Relaxed structures: Ba4PdCuZn2

In Ba4PdCuZn2, every Ba atom was replaced by Ca, Sr, La or Eu. Each began in the structure of Ba4PdCuZn2, and the atoms and the lattice relaxed within its symmetry.

Ba4PdCuZn2 (P-6m2), relaxed in BEEF-vdW (VASP):
{"group": "P-6m2", "cell": {"a": 4.621, "c": 16.894}, "sites": [["Ba", "2g", 0, 0, 0.3722], ["Ba", "2h", "1/3", "2/3", 0.1279], ["Cu", "1f", "2/3", "1/3", 0.5], ["Pd", "1e", "2/3", "1/3", 0], ["Zn", "1a", 0, 0, 0], ["Zn", "1d", "1/3", "2/3", 0.5]]}

Ba4PdCuZn2 (P-6m2), relaxed in r2SCAN+D3(BJ) (our DFT code):
{"group": "P-6m2", "cell": {"a": 4.493, "c": 16.909}, "sites": [["Ba", "2g", 0, 0, 0.3736], ["Ba", "2h", "1/3", "2/3", 0.1275], ["Cu", "1f", "2/3", "1/3", 0.5], ["Pd", "1e", "2/3", "1/3", 0], ["Zn", "1a", 0, 0, 0], ["Zn", "1d", "1/3", "2/3", 0.5]]}

Ba4PdCuZn2 (P-6m2), relaxed in HSE06+D3(BJ) (our DFT code):
{"group": "P-6m2", "cell": {"a": 4.474, "c": 16.35}, "sites": [["Ba", "2g", 0, 0, 0.3659], ["Ba", "2h", "1/3", "2/3", 0.1292], ["Cu", "1f", "2/3", "1/3", 0.5], ["Pd", "1e", "2/3", "1/3", 0], ["Zn", "1a", 0, 0, 0], ["Zn", "1d", "1/3", "2/3", 0.5]]}

Ba4PdCuZn2 (P-6m2), relaxed in vdW-DF2 (SIESTA):
{"group": "P-6m2", "cell": {"a": 4.675, "c": 16.615}, "sites": [["Ba", "2g", 0, 0, 0.3695], ["Ba", "2h", "1/3", "2/3", 0.132], ["Cu", "1f", "2/3", "1/3", 0.5], ["Pd", "1e", "2/3", "1/3", 0], ["Zn", "1a", 0, 0, 0], ["Zn", "1d", "1/3", "2/3", 0.5]]}

Ca4PdCuZn2 (P-6m2), relaxed in BEEF-vdW (VASP):
{"group": "P-6m2", "cell": {"a": 4.413, "c": 13.82}, "sites": [["Ca", "2g", 0, 0, 0.3665], ["Ca", "2h", "1/3", "2/3", 0.135], ["Cu", "1f", "2/3", "1/3", 0.5], ["Pd", "1e", "2/3", "1/3", 0], ["Zn", "1a", 0, 0, 0], ["Zn", "1d", "1/3", "2/3", 0.5]]}

Ca4PdCuZn2 (P-6m2), relaxed in r2SCAN+D3(BJ) (our DFT code):
{"group": "P-6m2", "cell": {"a": 4.266, "c": 13.989}, "sites": [["Ca", "2g", 0, 0, 0.3671], ["Ca", "2h", "1/3", "2/3", 0.1334], ["Cu", "1f", "2/3", "1/3", 0.5], ["Pd", "1e", "2/3", "1/3", 0], ["Zn", "1a", 0, 0, 0], ["Zn", "1d", "1/3", "2/3", 0.5]]}

Ca4PdCuZn2 (P-6m2), relaxed in HSE06+D3(BJ) (our DFT code):
{"group": "P-6m2", "cell": {"a": 4.303, "c": 13.272}, "sites": [["Ca", "2g", 0, 0, 0.3631], ["Ca", "2h", "1/3", "2/3", 0.1393], ["Cu", "1f", "2/3", "1/3", 0.5], ["Pd", "1e", "2/3", "1/3", 0], ["Zn", "1a", 0, 0, 0], ["Zn", "1d", "1/3", "2/3", 0.5]]}

Sr4PdCuZn2 (P-6m2), relaxed in BEEF-vdW (VASP):
{"group": "P-6m2", "cell": {"a": 4.502, "c": 15.692}, "sites": [["Cu", "1f", "2/3", "1/3", 0.5], ["Pd", "1e", "2/3", "1/3", 0], ["Sr", "2g", 0, 0, 0.3694], ["Sr", "2h", "1/3", "2/3", 0.1307], ["Zn", "1a", 0, 0, 0], ["Zn", "1d", "1/3", "2/3", 0.5]]}

Sr4PdCuZn2 (P-6m2), relaxed in r2SCAN+D3(BJ) (our DFT code):
{"group": "P-6m2", "cell": {"a": 4.375, "c": 15.654}, "sites": [["Cu", "1f", "2/3", "1/3", 0.5], ["Pd", "1e", "2/3", "1/3", 0], ["Sr", "2g", 0, 0, 0.37], ["Sr", "2h", "1/3", "2/3", 0.1304], ["Zn", "1a", 0, 0, 0], ["Zn", "1d", "1/3", "2/3", 0.5]]}

Sr4PdCuZn2 (P-6m2), relaxed in HSE06+D3(BJ) (our DFT code):
{"group": "P-6m2", "cell": {"a": 4.355, "c": 15.372}, "sites": [["Cu", "1f", "2/3", "1/3", 0.5], ["Pd", "1e", "2/3", "1/3", 0], ["Sr", "2g", 0, 0, 0.3656], ["Sr", "2h", "1/3", "2/3", 0.135], ["Zn", "1a", 0, 0, 0], ["Zn", "1d", "1/3", "2/3", 0.5]]}

La4PdCuZn2 (P-6m2), unstable to distortion according to a learned potential, relaxed in BEEF-vdW (VASP):
{"group": "P-6m2", "cell": {"a": 4.549, "c": 12.388}, "sites": [["Cu", "1f", "2/3", "1/3", 0.5], ["La", "2g", 0, 0, 0.3624], ["La", "2h", "1/3", "2/3", 0.1448], ["Pd", "1e", "2/3", "1/3", 0], ["Zn", "1a", 0, 0, 0], ["Zn", "1d", "1/3", "2/3", 0.5]]}

La4PdCuZn2 (P-6m2), unstable to distortion according to a learned potential, relaxed in r2SCAN+D3(BJ) (our DFT code):
{"group": "P-6m2", "cell": {"a": 4.468, "c": 11.885}, "sites": [["Cu", "1f", "2/3", "1/3", 0.5], ["La", "2g", 0, 0, 0.3599], ["La", "2h", "1/3", "2/3", 0.1473], ["Pd", "1e", "2/3", "1/3", 0], ["Zn", "1a", 0, 0, 0], ["Zn", "1d", "1/3", "2/3", 0.5]]}

La4PdCuZn2 (P-6m2), unstable to distortion according to a learned potential, relaxed in HSE06+D3(BJ) (our DFT code) (doubtful: it relaxed to a cell whose proportions differ from the given one's by over 8%):
{"group": "P-6m2", "cell": {"a": 4.45, "c": 10.936}, "sites": [["Cu", "1f", "2/3", "1/3", 0.5], ["La", "2g", 0, 0, 0.3463], ["La", "2h", "1/3", "2/3", 0.1556], ["Pd", "1e", "2/3", "1/3", 0], ["Zn", "1a", 0, 0, 0], ["Zn", "1d", "1/3", "2/3", 0.5]]}

La4PdCuZn2 (P-6m2), unstable to distortion according to a learned potential, relaxed in vdW-DF2 (SIESTA):
{"group": "P-6m2", "cell": {"a": 4.582, "c": 13.065}, "sites": [["Cu", "1f", "2/3", "1/3", 0.5], ["La", "2g", 0, 0, 0.3645], ["La", "2h", "1/3", "2/3", 0.1436], ["Pd", "1e", "2/3", "1/3", 0], ["Zn", "1a", 0, 0, 0], ["Zn", "1d", "1/3", "2/3", 0.5]]}

Eu4PdCuZn2 (P-6m2), spin-polarized, relaxed in BEEF-vdW (VASP):
{"group": "P-6m2", "cell": {"a": 4.432, "c": 14.152}, "sites": [["Cu", "1f", "2/3", "1/3", 0.5], ["Eu", "2g", 0, 0, 0.3632], ["Eu", "2h", "1/3", "2/3", 0.1393], ["Pd", "1e", "2/3", "1/3", 0], ["Zn", "1a", 0, 0, 0], ["Zn", "1d", "1/3", "2/3", 0.5]]}

Eu4PdCuZn2 (P-6m2), spin-polarized, relaxed in r2SCAN+D3(BJ) (our DFT code):
{"group": "P-6m2", "cell": {"a": 4.3, "c": 13.866}, "sites": [["Cu", "1f", "2/3", "1/3", 0.5], ["Eu", "2g", 0, 0, 0.3619], ["Eu", "2h", "1/3", "2/3", 0.1419], ["Pd", "1e", "2/3", "1/3", 0], ["Zn", "1a", 0, 0, 0], ["Zn", "1d", "1/3", "2/3", 0.5]]}

Eu4PdCuZn2 (P-6m2), spin-polarized, relaxed in HSE06+D3(BJ) (our DFT code):
{"group": "P-6m2", "cell": {"a": 4.332, "c": 14.312}, "sites": [["Cu", "1f", "2/3", "1/3", 0.5], ["Eu", "2g", 0, 0, 0.3629], ["Eu", "2h", "1/3", "2/3", 0.1394], ["Pd", "1e", "2/3", "1/3", 0], ["Zn", "1a", 0, 0, 0], ["Zn", "1d", "1/3", "2/3", 0.5]]}

Sr4PdCuZn2 (P-6m2), held on the lattice of Ba4PdCuZn2, relaxed in rVV10 (our DFT code):
{"group": "P-6m2", "cell": {"a": 4.559, "c": 16.566}, "sites": [["Cu", "1f", "2/3", "1/3", 0.5], ["Pd", "1e", "2/3", "1/3", 0], ["Sr", "2g", 0, 0, 0.3774], ["Sr", "2h", "1/3", "2/3", 0.1232], ["Zn", "1a", 0, 0, 0], ["Zn", "1d", "1/3", "2/3", 0.5]]}

Sr4PdCuZn2 (P-6m2), held on the lattice of Ba4PdCuZn2, relaxed in BEEF-vdW (VASP):
{"group": "P-6m2", "cell": {"a": 4.621, "c": 16.895}, "sites": [["Cu", "1f", "2/3", "1/3", 0.5], ["Pd", "1e", "2/3", "1/3", 0], ["Sr", "2g", 0, 0, 0.3785], ["Sr", "2h", "1/3", "2/3", 0.1213], ["Zn", "1a", 0, 0, 0], ["Zn", "1d", "1/3", "2/3", 0.5]]}

Sr4PdCuZn2 (P-6m2), held on the lattice of Ba4PdCuZn2, relaxed in r2SCAN+D3(BJ) (our DFT code):
{"group": "P-6m2", "cell": {"a": 4.493, "c": 16.909}, "sites": [["Cu", "1f", "2/3", "1/3", 0.5], ["Pd", "1e", "2/3", "1/3", 0], ["Sr", "2g", 0, 0, 0.3804], ["Sr", "2h", "1/3", "2/3", 0.1204], ["Zn", "1a", 0, 0, 0], ["Zn", "1d", "1/3", "2/3", 0.5]]}

Sr4PdCuZn2 (P-6m2), held on the lattice of Ba4PdCuZn2, relaxed in HSE06+D3(BJ) (our DFT code):
{"group": "P-6m2", "cell": {"a": 4.474, "c": 16.349}, "sites": [["Cu", "1f", "2/3", "1/3", 0.5], ["Pd", "1e", "2/3", "1/3", 0], ["Sr", "2g", 0, 0, 0.3728], ["Sr", "2h", "1/3", "2/3", 0.1276], ["Zn", "1a", 0, 0, 0], ["Zn", "1d", "1/3", "2/3", 0.5]]}
